Relaxed structures: Ag3Cu4

One point defect at a time was put into Ag3Cu4: Cu vacancy (site 1 of 2); Cu vacancy (site 2 of 2); Ag vacancy. The perfect cell has 28 atoms. Its lattice was held, and the atoms relaxed.

Ag3Cu4 (R3), relaxed in PBEsol:
{"group": "R3", "cell": {"a": 7.103, "c": 6.598}, "sites": [["Ag", "9b", 0.1468, 0.42, 0.0205], ["Cu", "3a", 0, 0, 0.0039], ["Cu", "9b", 0.044, 0.8151, 0.6915]]}

A neutral Cu vacancy (site 1 of 2) in Ag3Cu4 (R3), 28-atom cell, relaxed in r2SCAN:
{"group": "R3", "cell": {"a": 7.158, "c": 26.593}, "sites": [["Ag", "9b", 0.0599, 0.2478, 0.411], ["Ag", "9b", 0.0609, 0.2474, 0.1613], ["Ag", "9b", 0.0625, 0.2475, 0.9119], ["Ag", "9b", 0.0707, 0.2558, 0.6618], ["Cu", "3a", 0, 0, 0.2484], ["Cu", "3a", 0, 0, 0.4997], ["Cu", "3a", 0, 0, 0.7496], ["Cu", "9b", 0.1481, 0.7087, 0.744], ["Cu", "9b", 0.1487, 0.7022, 0.9929], ["Cu", "9b", 0.1496, 0.7116, 0.244], ["Cu", "9b", 0.15, 0.7118, 0.4942]]}

A neutral Cu vacancy (site 1 of 2) in Ag3Cu4 (R3), 28-atom cell, relaxed in PBEsol:
{"group": "R3", "cell": {"a": 7.103, "c": 26.391}, "sites": [["Ag", "9b", 0.059, 0.2472, 0.4111], ["Ag", "9b", 0.0595, 0.2467, 0.1613], ["Ag", "9b", 0.0615, 0.2468, 0.9119], ["Ag", "9b", 0.0688, 0.2547, 0.6618], ["Cu", "3a", 0, 0, 0.2481], ["Cu", "3a", 0, 0, 0.4991], ["Cu", "3a", 0, 0, 0.7489], ["Cu", "9b", 0.1475, 0.7089, 0.744], ["Cu", "9b", 0.1483, 0.7039, 0.9932], ["Cu", "9b", 0.1491, 0.712, 0.2442], ["Cu", "9b", 0.1491, 0.7119, 0.4942]]}

A neutral Cu vacancy (site 2 of 2) in Ag3Cu4 (R3), 28-atom cell, relaxed in r2SCAN:
27
Lattice="-7.158 0 0 3.579 -6.199 0 -3.579 2.0663 8.8645" pbc="T T T"
Cu -1.458 -4.409 0.142
Ag -4.022 -3.62 0.13
Ag -2.005 -1.733 0.126
Ag -4.67 -0.917 0.132
Cu -0.008 -0.037 0.059
Cu 0.987 -5.298 0.177
Cu 0.507 -2.719 0.187
Cu 0.009 -4.122 2.228
Cu -4.999 -2.348 2.333
Ag -4.664 -5.036 2.389
Cu -2.561 -3.219 2.382
Ag -0.41 -1.527 2.411
Cu -3.052 -0.647 2.37
Ag -5.59 0.37 2.36
Cu -3.514 -2.036 4.412
Cu -3.085 -4.76 4.605
Ag -5.608 -3.626 4.555
Ag -1.085 -2.952 4.613
Cu -1.511 -0.235 4.618
Ag -4.028 0.572 4.554
Ag -4.783 -0.95 6.668
Cu -7.207 0.006 6.653
Cu -1.507 -4.437 6.82
Ag -4.047 -3.602 6.777
Ag -2.071 -1.676 6.798
Cu -2.639 0.91 6.82
Cu -6.691 -2.795 6.879

A neutral Cu vacancy (site 2 of 2) in Ag3Cu4 (R3), 28-atom cell, relaxed in PBEsol:
27
Lattice="-7.1029 0 0 3.5515 -6.1513 0 -3.5515 2.0504 8.7969" pbc="T T T"
Cu -1.456 -4.379 0.139
Ag -3.999 -3.584 0.129
Ag -1.992 -1.721 0.124
Ag -4.63 -0.907 0.131
Cu -0.006 -0.03 0.069
Cu 0.981 -5.258 0.171
Cu 0.5 -2.692 0.177
Cu 0.008 -4.09 2.227
Cu -4.973 -2.329 2.319
Ag -5.549 0.359 2.343
Ag -4.624 -4.994 2.366
Cu -2.54 -3.197 2.36
Ag -0.416 -1.512 2.387
Cu -3.029 -0.638 2.351
Cu -3.495 -2.024 4.397
Ag -5.565 -3.617 4.521
Ag -4.001 0.566 4.52
Cu -3.057 -4.723 4.566
Ag -1.072 -2.928 4.572
Cu -1.496 -0.239 4.576
Ag -4.728 -0.936 6.628
Cu -7.145 -0.001 6.617
Ag -4.02 -3.574 6.724
Ag -2.052 -1.673 6.744
Cu -1.498 -4.401 6.762
Cu -6.637 -2.756 6.815
Cu -2.612 0.902 6.762

A neutral Ag vacancy in Ag3Cu4 (R3), 28-atom cell, relaxed in r2SCAN:
27
Lattice="-7.158 0 0 3.579 -6.199 0 -3.579 2.0663 8.8645" pbc="T T T"
Cu 1.005 -5.267 0.115
Ag -3.95 -3.591 0.099
Ag -4.547 -0.927 0.134
Cu -1.442 -4.421 0.211
Cu 0.602 -2.711 0.208
Ag -1.793 -1.666 0.498
Cu -0.028 -4.115 2.211
Ag -4.72 -5.227 2.278
Cu -5.124 -2.396 2.345
Ag -5.687 0.242 2.347
Cu -2.702 -3.313 2.415
Cu -3.161 -0.696 2.486
Ag -1.086 -2.839 4.37
Ag -5.632 -3.787 4.491
Cu -3.637 -2.055 4.473
Cu -3.093 -4.754 4.567
Cu -6.183 -1.142 4.612
Cu -1.523 -0.235 4.595
Ag -4.115 0.59 4.613
Cu -7.173 0.035 6.617
Cu -6.673 -2.69 6.711
Ag -2.026 -1.695 6.738
Ag -4.074 -3.553 6.757
Cu -2.584 0.926 6.814
Cu -1.504 -4.378 6.875
Ag -4.708 -0.83 6.919
Cu -7.043 -4.099 8.81

A neutral Ag vacancy in Ag3Cu4 (R3), 28-atom cell, relaxed in PBEsol:
27
Lattice="-7.1029 0 0 3.5515 -6.1513 0 -3.5515 2.0504 8.7969" pbc="T T T"
Cu 0.999 -5.231 0.114
Ag -3.935 -3.562 0.104
Ag -4.518 -0.915 0.134
Cu -1.441 -4.388 0.2
Cu 0.588 -2.681 0.201
Ag -1.805 -1.663 0.459
Cu -0.033 -4.087 2.205
Ag -4.679 -5.173 2.266
Cu -5.092 -2.375 2.329
Ag -5.643 0.241 2.329
Cu -2.671 -3.284 2.391
Cu -3.13 -0.685 2.456
Ag -1.071 -2.821 4.345
Cu -3.064 -4.713 4.534
Ag -5.584 -3.76 4.463
Cu -3.602 -2.036 4.453
Cu -6.132 -1.134 4.571
Cu -1.508 -0.237 4.558
Ag -4.079 0.588 4.57
Cu -7.108 0.033 6.595
Ag -4.043 -3.526 6.708
Cu -6.617 -2.666 6.666
Ag -2.006 -1.687 6.688
Cu -1.495 -4.348 6.809
Cu -2.561 0.917 6.759
Ag -4.657 -0.829 6.851
Cu -7 -4.074 8.763
